Relaxed structures from a DFT study of P on N's site in AlN (P63mc)

They can include metastable forms and reference structures, such as a clean host or a free molecule. Learned potentials proposed many of the starting structures, and made any amorphous part.

A periodic cell (Al32N31P), relaxed in r2SCAN:
64
Lattice="7.7677 2.6908 -4.9791 -1.5535 8.0724 -4.9791 7.7677 2.6908 4.9791" pbc="T T T"
N 4.617 9.816 -8.047
N 7.825 9.801 -8.048
Al 6.216 8.991 -7.462
N 7.762 6.33 -5.659
N 3.11 8.955 -5.556
N 6.218 8.978 -5.567
N 9.338 8.959 -5.559
N 10.894 11.654 -5.56
N 4.668 6.276 -5.544
Al 7.767 4.487 -5.316
Al 0.014 7.19 -4.971
Al 3.117 7.172 -4.954
Al 6.224 7.18 -4.978
Al 9.302 7.167 -4.967
Al 4.66 9.837 -4.956
Al 7.779 9.831 -4.954
Al 10.88 9.865 -4.972
Al 12.428 12.581 -4.967
N 1.559 4.473 -3.08
N 4.58 4.474 -3.071
P 7.774 4.483 -3.097
N 10.961 4.471 -3.069
N 3.124 7.168 -3.058
N 9.345 7.241 -3.067
N 12.391 7.2 -3.07
N 6.184 7.253 -3.071
N 7.777 9.848 -3.071
N 4.675 9.87 -3.08
N 10.879 9.865 -3.077
N 13.943 9.89 -3.07
Al 3.061 3.57 -2.465
Al 1.596 6.233 -2.473
Al 4.682 6.268 -2.486
Al 10.86 6.268 -2.483
Al 3.169 8.958 -2.473
Al 6.207 9.02 -2.465
Al 9.347 9.004 -2.471
Al 12.419 8.977 -2.466
Al 10.859 11.621 -2.471
Al 5.986 3.463 -2.375
Al 9.559 3.452 -2.373
Al 7.764 6.541 -2.374
N 1.597 0.873 -0.682
N 13.937 6.26 -0.68
N 3.087 3.575 -0.566
N 4.665 6.278 -0.588
N 10.871 6.273 -0.588
N 6.217 8.996 -0.567
N 9.337 8.977 -0.577
N 6.159 3.565 -0.503
N 9.373 3.56 -0.501
N 7.761 6.341 -0.503
Al 7.766 4.489 -0.058
Al 3.103 1.776 0.008
Al 4.619 4.499 0.032
Al 10.914 4.495 0.025
Al 6.182 7.208 0.032
Al 9.347 7.193 0.024
Al 12.431 7.168 0.001
N 7.76 4.491 1.889
N 10.897 4.488 1.908
Al 6.174 3.59 2.416
Al 9.342 3.578 2.415
Al 7.747 6.316 2.416

A periodic cell (Al32N31P, charge +2), relaxed in r2SCAN:
64
Lattice="7.7677 2.6908 -4.9791 -1.5535 8.0724 -4.9791 7.7677 2.6908 4.9791" pbc="T T T"
N 7.806 9.782 -8.06
N 4.605 9.786 -7.91
Al 6.218 8.96 -7.442
N 7.783 6.382 -5.687
N 6.237 8.961 -5.562
N 9.358 8.983 -5.566
N 4.681 6.267 -5.525
N 3.096 8.945 -5.538
N 10.945 11.721 -5.533
Al 0.03 7.172 -4.981
Al 6.228 7.176 -4.97
Al 9.311 7.19 -4.968
Al 4.668 9.732 -4.959
Al 7.787 9.835 -4.992
Al 10.886 9.907 -4.957
N 6.486 3.747 -4.907
Al 3.105 7.158 -4.949
Al 4.687 4.528 -4.819
Al 12.484 12.568 -4.816
P 7.513 4.335 -3.399
N 1.559 4.489 -3.128
N 10.903 4.475 -3.054
N 3.11 7.196 -3.057
N 9.32 7.172 -3.068
N 12.38 7.207 -3.073
N 6.161 7.254 -3.069
N 7.777 9.828 -3.11
N 10.866 9.84 -3.067
N 4.667 9.858 -3.064
N 13.937 9.88 -3.105
N 4.55 4.487 -2.929
Al -0.018 3.737 -2.582
Al 9.458 3.45 -2.492
Al 3.023 3.561 -2.465
Al 1.6 6.252 -2.483
Al 4.645 6.307 -2.454
Al 10.872 6.268 -2.46
Al 7.711 6.45 -2.493
Al 6.209 9.017 -2.453
Al 9.335 8.957 -2.487
Al 3.139 8.976 -2.448
Al 12.418 8.975 -2.448
Al 10.836 11.587 -2.446
Al 5.916 3.425 -2.213
Al 0.112 1.859 -0.822
N 1.649 0.858 -0.703
N 3.071 3.568 -0.57
N 9.345 3.593 -0.591
N 4.658 6.316 -0.575
N 7.776 6.284 -0.596
N 10.957 6.297 -0.568
N 6.221 9.009 -0.559
N 9.337 8.962 -0.6
N 6.183 3.58 -0.31
Al 3.11 1.782 0.024
Al 7.836 4.521 -0.034
Al 10.931 4.511 -0.004
Al 4.529 4.568 0.01
Al 6.194 7.208 -0.003
Al 9.371 7.189 -0.025
Al 6.168 3.59 1.815
N 10.903 4.482 1.877
N 7.785 4.499 2.053
Al 9.442 3.506 2.401

A periodic cell (Al32N31P, charge +2, atomic moments summing to 1.3 μB), relaxed in r2SCAN:
64
Lattice="7.7677 2.6908 -4.9791 -1.5535 8.0724 -4.9791 7.7677 2.6908 4.9791" pbc="T T T"
N 7.818 9.803 -8.045
N 4.653 9.865 -8.043
Al 6.227 8.983 -7.448
Al 7.775 4.482 -5.617
N 7.762 6.33 -5.617
N 3.121 8.963 -5.564
N 6.219 8.978 -5.562
N 9.335 8.961 -5.558
N 10.89 11.655 -5.558
N 4.666 6.277 -5.546
Al 4.644 4.492 -4.97
Al 0.019 7.163 -4.967
Al 3.114 7.173 -4.96
Al 6.201 7.188 -4.971
Al 9.32 7.175 -4.972
Al 4.668 9.836 -4.959
Al 7.778 9.825 -4.958
Al 10.877 9.867 -4.972
Al 12.43 12.561 -4.972
P 7.811 4.461 -3.209
N 1.552 4.476 -3.081
N 4.577 4.491 -3.066
N 10.958 4.477 -3.065
N 3.11 7.176 -3.066
N 6.169 7.246 -3.066
N 9.32 7.186 -3.064
N 12.394 7.196 -3.069
N 7.782 9.841 -3.073
N 4.67 9.874 -3.081
N 10.883 9.864 -3.076
N 13.948 9.89 -3.069
Al 3.054 3.573 -2.466
Al 1.598 6.238 -2.473
Al 4.649 6.287 -2.475
Al 10.872 6.264 -2.469
Al 3.167 8.954 -2.472
Al 6.202 9.025 -2.466
Al 9.349 8.995 -2.469
Al 12.421 8.975 -2.461
Al 10.868 11.627 -2.469
Al 9.603 3.429 -2.372
Al 5.924 3.48 -2.352
Al 7.718 6.587 -2.352
N 1.61 0.866 -0.649
N 3.095 3.577 -0.571
N 4.659 6.281 -0.584
N 10.872 6.272 -0.583
N 13.935 6.26 -0.638
N 6.219 8.987 -0.571
N 9.335 8.963 -0.585
N 6.194 3.592 -0.516
N 9.345 3.575 -0.514
N 7.756 6.296 -0.516
Al 3.129 1.786 0.013
Al 4.616 4.513 0.033
Al 7.773 4.483 0.032
Al 10.916 4.498 0.022
Al 6.168 7.202 0.033
Al 9.353 7.188 0.02
N 10.904 4.487 1.907
N 7.766 4.487 2.017
Al 9.393 3.548 2.42
Al 6.136 3.569 2.425
Al 7.746 6.358 2.425

A periodic cell (Al32N31P, charge +4), relaxed in r2SCAN:
64
Lattice="7.7677 2.6908 -4.9791 -1.5535 8.0724 -4.9791 7.7677 2.6908 4.9791" pbc="T T T"
N 7.854 9.78 -8.059
N 4.833 10.092 -7.986
Al 6.313 8.959 -7.416
N 7.786 6.316 -5.627
N 3.148 9.002 -5.593
N 9.367 8.968 -5.558
N 4.684 6.285 -5.519
N 6.247 8.951 -5.55
N 10.905 11.704 -5.547
N 6.399 3.684 -5.065
Al 0.058 7.168 -4.987
Al 3.122 7.186 -4.971
Al 6.239 7.153 -4.96
Al 9.313 7.175 -4.975
Al 7.802 9.833 -4.994
Al 10.882 9.904 -4.969
Al 12.469 12.522 -5.036
Al 4.636 4.54 -4.863
Al 4.703 9.746 -4.924
P 7.22 3.621 -3.513
N 1.527 4.502 -3.114
N 10.89 4.492 -3.081
N 9.32 7.143 -3.072
N 3.112 7.222 -3.078
N 6.206 7.178 -3.064
N 7.801 9.827 -3.116
N 10.909 9.902 -3.075
N 13.936 9.907 -3.082
N 4.477 4.541 -2.981
N 12.378 7.222 -3.005
N 4.683 9.847 -3.033
Al -0.026 3.735 -2.551
Al 9.506 3.437 -2.494
Al 2.981 3.586 -2.482
Al 1.632 6.253 -2.475
Al 4.628 6.332 -2.46
Al 3.125 8.978 -2.469
Al 6.249 8.988 -2.475
Al 9.363 8.974 -2.494
Al 10.846 11.647 -2.477
Al 10.869 6.267 -2.437
Al 7.746 6.5 -2.389
Al 12.429 9.002 -2.417
Al 5.677 3.59 -2.008
Al 0.103 1.82 -0.871
N 1.657 0.866 -0.689
N 3.11 3.589 -0.585
N 9.322 3.593 -0.615
N 4.661 6.321 -0.572
N 7.775 6.277 -0.558
N 10.919 6.294 -0.564
N 6.253 8.988 -0.58
N 9.362 8.972 -0.613
N 6.172 3.613 -0.231
Al 3.129 1.805 -0.001
Al 7.846 4.525 0.023
Al 10.906 4.521 -0.014
Al 6.194 7.204 0.019
Al 9.367 7.208 -0.004
Al 4.491 4.622 0.12
Al 6.164 3.589 1.857
N 10.92 4.506 1.869
N 7.796 4.496 2.069
Al 9.469 3.498 2.411

A periodic cell (Al32N31P, charge +4, atomic moments summing to 1.2 μB), relaxed in r2SCAN:
64
Lattice="7.7677 2.6908 -4.9791 -1.5535 8.0724 -4.9791 7.7677 2.6908 4.9791" pbc="T T T"
N 7.781 9.836 -8.061
N 4.638 9.836 -7.935
Al 6.228 8.964 -7.428
N 7.784 6.344 -5.66
N 6.24 8.954 -5.554
N 9.349 8.981 -5.568
N 4.682 6.272 -5.524
N 3.104 8.961 -5.548
N 10.926 11.714 -5.535
N 6.467 3.732 -4.999
Al 0.03 7.171 -4.987
Al 3.105 7.166 -4.953
Al 6.23 7.169 -4.975
Al 9.319 7.188 -4.978
Al 7.787 9.823 -4.976
Al 10.878 9.902 -4.963
Al 4.65 4.538 -4.859
Al 4.679 9.71 -4.933
Al 12.47 12.527 -4.864
P 7.352 4.229 -3.597
N 1.563 4.51 -3.119
N 10.899 4.491 -3.06
N 3.112 7.201 -3.06
N 6.193 7.202 -3.071
N 9.332 7.154 -3.074
N 12.39 7.209 -3.05
N 4.677 9.846 -3.054
N 7.786 9.82 -3.096
N 10.882 9.849 -3.072
N 13.944 9.896 -3.095
N 4.602 4.49 -2.954
Al -0.014 3.76 -2.584
Al 3.02 3.573 -2.464
Al 1.6 6.274 -2.479
Al 6.222 9.002 -2.452
Al 9.352 8.961 -2.485
Al 9.547 3.447 -2.417
Al 4.641 6.317 -2.446
Al 10.885 6.274 -2.447
Al 7.751 6.517 -2.424
Al 3.144 8.974 -2.447
Al 12.428 8.983 -2.442
Al 10.843 11.587 -2.448
Al 5.792 3.359 -2.106
Al 0.095 1.849 -0.965
N 1.62 0.877 -0.668
N 3.092 3.581 -0.579
N 9.336 3.595 -0.571
N 4.657 6.319 -0.574
N 7.777 6.278 -0.579
N 10.942 6.294 -0.559
N 6.226 9.002 -0.564
N 9.337 8.968 -0.6
N 6.192 3.582 -0.296
Al 3.117 1.798 0.018
Al 7.841 4.525 0.002
Al 10.931 4.516 0.012
Al 4.521 4.592 0.047
Al 6.186 7.207 0.008
Al 9.374 7.202 -0.014
Al 6.162 3.576 1.813
N 10.913 4.492 1.893
N 7.789 4.499 2.046
Al 9.464 3.495 2.4

A periodic cell (Al32N31P, charge -2), relaxed in r2SCAN:
64
Lattice="7.7677 2.6908 -4.9791 -1.5535 8.0724 -4.9791 7.7677 2.6908 4.9791" pbc="T T T"
N 4.587 9.831 -8.026
N 7.797 9.829 -8.046
Al 6.192 8.99 -7.485
N 7.768 6.323 -5.697
N 4.654 6.261 -5.59
N 6.225 8.977 -5.599
N 9.329 8.955 -5.599
N 3.136 8.957 -5.548
N 10.876 11.647 -5.542
Al 7.765 4.5 -5.257
Al 0.01 7.168 -4.973
Al 6.212 7.164 -5.02
Al 9.328 7.153 -5.014
Al 7.783 9.858 -5
Al 3.151 7.182 -4.934
Al 4.693 9.82 -4.914
Al 10.849 9.845 -4.942
Al 12.393 12.589 -4.941
N 6.072 7.191 -3.181
N 9.473 7.177 -3.185
N 7.779 9.991 -3.177
N 10.998 4.447 -3.077
N 1.56 4.482 -3.083
N 4.582 4.463 -3.08
N 12.446 7.166 -3.075
N 10.803 9.831 -3.05
N 13.912 9.886 -3.067
P 7.76 4.635 -3.041
N 3.118 7.167 -3.041
N 4.751 9.824 -3.034
Al 3.067 3.574 -2.49
Al 1.579 6.252 -2.501
Al 4.663 6.258 -2.491
Al 10.895 6.254 -2.508
Al 3.213 8.943 -2.456
Al 12.372 8.958 -2.492
Al 10.838 11.597 -2.466
Al 6.024 3.485 -2.379
Al 9.519 3.501 -2.426
Al 6.419 8.899 -2.404
Al 9.138 8.889 -2.412
Al 7.769 6.812 -2.305
N 1.596 0.879 -0.657
N 3.121 3.555 -0.613
N 9.372 3.578 -0.563
N 4.655 6.27 -0.577
N 10.863 6.274 -0.6
N 13.934 6.268 -0.65
N 6.171 3.54 -0.501
N 6.163 9.029 -0.47
N 9.384 9.018 -0.486
N 7.749 6.276 -0.397
Al 3.128 1.771 0.005
Al 4.637 4.481 0.033
Al 7.769 4.461 -0.032
Al 10.891 4.491 0.014
Al 6.191 7.213 0.03
Al 9.316 7.209 0.006
Al 12.419 7.176 -0.006
N 7.761 4.482 1.916
N 10.894 4.5 1.898
Al 6.216 3.546 2.446
Al 9.34 3.61 2.432
Al 7.734 6.308 2.379

A periodic cell (Al32N31P, charge -1, atomic moments summing to 0.4 μB), relaxed in r2SCAN:
64
Lattice="7.7677 2.6908 -4.9791 -1.5535 8.0724 -4.9791 7.7677 2.6908 4.9791" pbc="T T T"
N 4.605 9.826 -8.038
N 7.807 9.82 -8.048
Al 6.204 8.988 -7.471
N 7.764 6.325 -5.677
N 4.655 6.266 -5.573
N 3.125 8.954 -5.554
N 6.222 8.976 -5.584
N 9.331 8.958 -5.58
N 10.884 11.649 -5.551
Al 7.766 4.495 -5.265
Al 0.012 7.178 -4.972
Al 6.213 7.168 -5.004
Al 9.318 7.159 -4.995
Al 7.78 9.847 -4.978
Al 10.863 9.853 -4.957
Al 12.412 12.582 -4.957
Al 3.13 7.174 -4.947
Al 4.677 9.828 -4.932
N 1.56 4.478 -3.079
N 4.583 4.464 -3.076
N 10.981 4.456 -3.074
P 7.767 4.598 -3.051
N 3.116 7.166 -3.053
N 6.114 7.217 -3.138
N 9.423 7.207 -3.136
N 12.425 7.178 -3.074
N 4.723 9.841 -3.053
N 10.832 9.845 -3.061
N 7.778 9.922 -3.126
N 13.927 9.886 -3.067
Al 3.066 3.571 -2.478
Al 1.582 6.245 -2.486
Al 4.666 6.26 -2.491
Al 10.882 6.259 -2.497
Al 3.192 8.95 -2.466
Al 12.392 8.963 -2.483
Al 10.85 11.609 -2.47
Al 6.019 3.48 -2.383
Al 9.526 3.486 -2.405
Al 9.246 8.943 -2.446
Al 6.312 8.951 -2.437
Al 7.766 6.73 -2.327
N 1.593 0.877 -0.664
N 13.939 6.264 -0.66
N 3.107 3.562 -0.592
N 4.659 6.272 -0.583
N 10.867 6.271 -0.595
N 6.165 3.549 -0.506
N 9.372 3.569 -0.536
N 6.19 9.008 -0.52
N 9.357 8.992 -0.536
N 7.757 6.31 -0.446
Al 3.117 1.771 0.006
Al 4.631 4.487 0.031
Al 7.766 4.477 -0.046
Al 10.901 4.49 0.019
Al 6.187 7.206 0.035
Al 9.335 7.197 0.022
Al 12.425 7.171 -0.003
N 7.761 4.485 1.902
N 10.895 4.492 1.903
Al 6.2 3.563 2.435
Al 9.34 3.594 2.427
Al 7.742 6.309 2.402

A periodic cell (Al32N31P, charge +1, atomic moments summing to 0.6 μB), relaxed in r2SCAN:
64
Lattice="7.7677 2.6908 -4.9791 -1.5535 8.0724 -4.9791 7.7677 2.6908 4.9791" pbc="T T T"
N 4.622 9.809 -8.051
N 7.823 9.799 -8.045
Al 6.218 8.981 -7.46
N 4.668 6.278 -5.551
N 7.765 6.331 -5.62
N 3.114 8.962 -5.562
N 6.221 8.98 -5.568
N 9.335 8.966 -5.563
N 10.887 11.655 -5.564
Al 7.758 4.491 -5.47
Al 4.647 4.488 -4.974
Al 0.017 7.171 -4.963
Al 3.116 7.176 -4.959
Al 6.208 7.191 -4.972
Al 9.323 7.183 -4.964
Al 4.666 9.841 -4.966
Al 7.779 9.833 -4.956
Al 10.881 9.867 -4.974
Al 12.426 12.557 -4.967
N 1.553 4.472 -3.083
N 4.579 4.478 -3.071
P 7.774 4.48 -3.084
N 10.964 4.476 -3.065
N 3.121 7.171 -3.066
N 9.355 7.245 -3.068
N 12.405 7.194 -3.077
N 6.183 7.254 -3.069
N 4.676 9.878 -3.085
N 7.782 9.857 -3.067
N 10.886 9.865 -3.079
N 13.959 9.883 -3.075
Al 3.058 3.574 -2.469
Al 1.599 6.236 -2.476
Al 4.67 6.277 -2.483
Al 10.87 6.275 -2.481
Al 3.171 8.957 -2.477
Al 6.207 9.024 -2.47
Al 9.358 9.008 -2.473
Al 12.425 8.976 -2.473
Al 10.864 11.617 -2.474
Al 5.966 3.447 -2.404
Al 9.585 3.439 -2.383
Al 7.769 6.571 -2.398
N 1.592 0.88 -0.633
N 3.096 3.579 -0.572
N 4.665 6.281 -0.589
N 10.87 6.273 -0.588
N 13.935 6.259 -0.646
N 6.22 8.99 -0.572
N 9.336 8.975 -0.581
N 6.187 3.58 -0.536
N 9.352 3.573 -0.515
N 7.765 6.312 -0.529
Al 3.124 1.789 0.017
Al 4.628 4.506 0.021
Al 7.767 4.488 0.001
Al 10.912 4.496 0.022
Al 6.184 7.199 0.023
Al 9.349 7.192 0.015
N 10.894 4.484 1.911
N 7.763 4.49 1.965
Al 6.156 3.577 2.429
Al 9.364 3.568 2.433
Al 7.752 6.337 2.431

A periodic cell (Al32N31P, charge +6), relaxed in r2SCAN:
64
Lattice="7.7677 2.6908 -4.9791 -1.5535 8.0724 -4.9791 7.7677 2.6908 4.9791" pbc="T T T"
N 7.788 9.902 -8.066
N 4.654 10.155 -7.891
Al 6.252 9.055 -7.421
Al 7.835 4.521 -5.767
N 3.207 9.145 -5.655
N 7.838 6.326 -5.631
N 9.382 8.968 -5.601
N 10.868 11.674 -5.562
N 4.712 6.335 -5.533
N 6.283 8.963 -5.539
Al 12.465 12.52 -5.371
Al 0.054 7.203 -4.983
Al 3.143 7.214 -5.005
Al 6.299 7.17 -4.978
Al 9.373 7.188 -5.024
Al 7.837 9.843 -4.984
Al 10.895 9.881 -5.008
Al 4.815 9.7 -4.767
P 6.437 3.694 -3.42
N 10.897 4.5 -3.082
N 1.557 4.553 -3.141
N 9.362 7.136 -3.119
N 3.168 7.177 -3.112
N 6.267 7.166 -3.089
N 10.927 9.847 -3.115
N 7.835 9.851 -3.11
N 13.966 9.972 -3.078
N 4.874 4.362 -3.01
N 12.404 7.24 -2.938
N 4.709 9.831 -2.879
Al 3 3.608 -2.633
Al 10.875 11.577 -2.635
Al -0.003 3.751 -2.544
Al 1.602 6.312 -2.51
Al 4.733 6.306 -2.474
Al 3.105 8.929 -2.472
Al 6.337 8.951 -2.466
Al 9.382 8.966 -2.513
Al 9.502 3.5 -2.41
Al 10.878 6.277 -2.44
Al 7.798 6.456 -2.426
Al 12.473 9.046 -2.432
Al 5.09 2.938 -1.457
N 3.309 3.584 -0.703
N 1.627 0.901 -0.642
N 9.327 3.608 -0.574
N 4.697 6.341 -0.598
N 7.785 6.277 -0.582
N 10.884 6.298 -0.555
N 6.293 8.989 -0.588
N 9.372 9.018 -0.625
N 6.181 3.57 -0.096
N 14.065 6.326 -0.148
Al 12.379 7.252 -0.122
Al 3.098 1.797 0.019
Al 7.829 4.524 0.028
Al 10.899 4.515 -0.013
Al 6.229 7.226 0.02
Al 9.338 7.241 -0.037
Al 4.588 4.709 0.19
Al 6.191 3.595 1.91
N 10.939 4.514 1.878
N 7.807 4.518 2.102
Al 9.45 3.527 2.438

A periodic cell (Al32N31P, charge +5, atomic moments summing to 0.5 μB), relaxed in r2SCAN:
64
Lattice="7.7677 2.6908 -4.9791 -1.5535 8.0724 -4.9791 7.7677 2.6908 4.9791" pbc="T T T"
N 7.771 9.984 -8.048
N 4.613 10.121 -7.918
Al 6.255 9.079 -7.423
Al 7.831 4.522 -5.748
N 3.207 9.14 -5.658
N 7.845 6.329 -5.634
N 9.382 8.974 -5.607
N 10.872 11.669 -5.556
N 4.714 6.34 -5.533
N 6.287 8.957 -5.536
Al 12.469 12.509 -5.361
Al 0.049 7.221 -4.964
Al 3.145 7.219 -4.998
Al 6.312 7.161 -4.958
Al 9.377 7.2 -5.016
Al 7.843 9.855 -4.988
Al 10.896 9.875 -5.009
Al 4.819 9.696 -4.767
P 6.375 3.68 -3.433
N 10.957 4.508 -3.086
N 1.544 4.581 -3.136
N 6.325 7.1 -3.07
N 3.182 7.175 -3.108
N 9.394 7.178 -3.126
N 7.837 9.846 -3.106
N 10.927 9.845 -3.114
N 13.967 9.988 -3.077
N 4.801 4.352 -3.036
N 12.425 7.244 -2.929
N 4.738 9.807 -2.883
Al 2.987 3.623 -2.636
Al 10.864 11.573 -2.643
Al -0.006 3.754 -2.548
Al 4.748 6.288 -2.478
Al 7.892 6.257 -2.458
Al 10.88 6.278 -2.456
Al 1.58 6.357 -2.512
Al 3.112 8.927 -2.469
Al 6.369 8.899 -2.462
Al 9.378 8.961 -2.507
Al 9.389 3.677 -2.436
Al 12.48 9.056 -2.433
Al 5.071 2.925 -1.458
N 3.31 3.585 -0.699
N 1.629 0.908 -0.645
N 4.702 6.334 -0.595
N 7.786 6.286 -0.555
N 10.867 6.296 -0.566
N 6.301 8.988 -0.582
N 9.37 9.031 -0.612
N 9.342 3.599 -0.539
N 14.036 6.316 -0.181
N 6.181 3.561 -0.104
Al 12.359 7.25 -0.143
Al 3.102 1.798 0.033
Al 7.838 4.526 0.016
Al 10.895 4.511 -0.014
Al 6.245 7.222 0.014
Al 9.323 7.247 -0.037
Al 4.596 4.702 0.198
Al 6.203 3.578 1.923
N 10.931 4.521 1.883
N 7.803 4.519 2.107
Al 9.439 3.527 2.432

A periodic cell (Al32N31P, charge +3, atomic moments summing to 0.6 μB), relaxed in r2SCAN:
64
Lattice="7.7677 2.6908 -4.9791 -1.5535 8.0724 -4.9791 7.7677 2.6908 4.9791" pbc="T T T"
N 4.634 9.855 -8.035
N 7.813 9.785 -7.896
Al 3.066 8.953 -7.408
Al 6.186 8.967 -7.416
Al 7.642 4.56 -5.843
N 7.726 6.384 -5.656
N 4.627 6.303 -5.552
N 3.022 8.994 -5.518
N 6.163 8.971 -5.542
N 9.335 8.964 -5.529
N 10.889 11.656 -5.53
Al 4.633 4.529 -4.964
Al 6.166 7.183 -4.964
Al 9.296 7.177 -4.962
Al 4.621 9.848 -4.965
Al 12.417 12.584 -4.963
Al 3.08 7.195 -4.936
Al 7.746 9.726 -4.944
Al 10.867 9.875 -4.929
Al -0.046 7.169 -4.808
P 8.11 4.291 -3.455
N 1.568 4.487 -3.092
N 4.616 4.496 -3.057
N 6.187 7.214 -3.058
N 9.322 7.211 -3.055
N 12.373 7.211 -3.1
N 7.756 9.838 -3.05
N 4.67 9.859 -3.093
N 13.928 9.903 -3.1
N 3.109 7.179 -3.046
N 10.852 9.884 -3.038
N 10.972 4.492 -2.92
Al -0.028 3.757 -2.564
Al 4.65 6.289 -2.467
Al 12.402 8.989 -2.472
Al 6.005 3.492 -2.427
Al 3.065 3.585 -2.444
Al 1.62 6.228 -2.436
Al 10.867 6.308 -2.437
Al 7.75 6.513 -2.427
Al 3.188 8.944 -2.437
Al 6.199 9.012 -2.443
Al 9.319 9.019 -2.427
Al 9.654 3.4 -2.16
N 13.872 6.268 -0.675
N 3.064 3.571 -0.55
N 6.191 3.607 -0.568
N 4.637 6.296 -0.583
N 7.743 6.296 -0.569
N 10.851 6.33 -0.563
N 6.211 9.021 -0.549
N 9.26 9.038 -0.537
N 9.335 3.584 -0.285
Al 4.597 4.525 0.006
Al 7.686 4.537 0.008
Al 10.99 4.581 0.033
Al 6.151 7.216 0.006
Al 9.32 7.225 0.014
N 1.263 1.068 0.071
Al 3.095 1.843 0.169
Al 9.346 3.577 1.819
N 10.896 4.515 1.927
N 7.73 4.509 2.068
Al 6.055 3.533 2.417

A periodic cell (Al32N31P, charge +3, atomic moments summing to 1.9 μB), relaxed in r2SCAN:
64
Lattice="7.7677 2.6908 -4.9791 -1.5535 8.0724 -4.9791 7.7677 2.6908 4.9791" pbc="T T T"
N 7.771 9.848 -8.025
N 4.632 9.86 -8.029
Al 3.08 8.943 -7.427
Al 6.195 8.991 -7.423
Al 7.754 4.497 -5.73
N 7.749 6.347 -5.608
N 4.648 6.29 -5.527
N 3.094 8.978 -5.542
N 6.197 8.982 -5.537
N 9.309 8.98 -5.542
N 10.863 11.671 -5.542
Al 4.638 4.507 -4.956
Al -0.009 7.177 -4.954
Al 6.186 7.191 -4.957
Al 9.307 7.191 -4.957
Al 10.855 9.882 -4.957
Al 12.411 12.567 -4.957
Al 3.094 7.187 -4.944
Al 4.646 9.838 -4.94
Al 7.752 9.83 -4.935
P 7.756 4.496 -3.365
N 1.547 4.502 -3.064
N 9.316 7.21 -3.05
N 12.369 7.209 -3.053
N 7.758 9.845 -3.052
N 4.645 9.869 -3.064
N 10.864 9.876 -3.063
N 13.927 9.908 -3.053
N 4.607 4.5 -3.048
N 10.896 4.498 -3.046
N 3.094 7.187 -3.049
N 6.178 7.222 -3.048
Al -0.035 3.705 -2.556
Al 1.579 6.265 -2.452
Al 4.636 6.297 -2.453
Al 3.135 8.96 -2.452
Al 3.05 3.593 -2.445
Al 10.85 6.291 -2.444
Al 6.184 9.023 -2.445
Al 9.334 9.012 -2.448
Al 12.403 8.989 -2.442
Al 9.584 3.441 -2.306
Al 5.926 3.453 -2.311
Al 7.743 6.602 -2.312
N 1.592 0.879 -0.629
N 3.083 3.594 -0.555
N 4.638 6.295 -0.566
N 10.86 6.294 -0.558
N 13.918 6.266 -0.629
N 6.2 8.993 -0.555
N 9.31 8.981 -0.563
N 6.185 3.601 -0.482
N 9.313 3.597 -0.477
N 7.745 6.302 -0.482
Al 3.105 1.807 0.025
Al 4.598 4.53 0.048
Al 10.903 4.524 0.045
Al 6.147 7.213 0.047
Al 9.342 7.207 0.039
Al 7.747 4.5 0.069
N 10.893 4.51 1.927
N 7.747 4.501 2.067
Al 6.099 3.566 2.423
Al 9.39 3.553 2.417
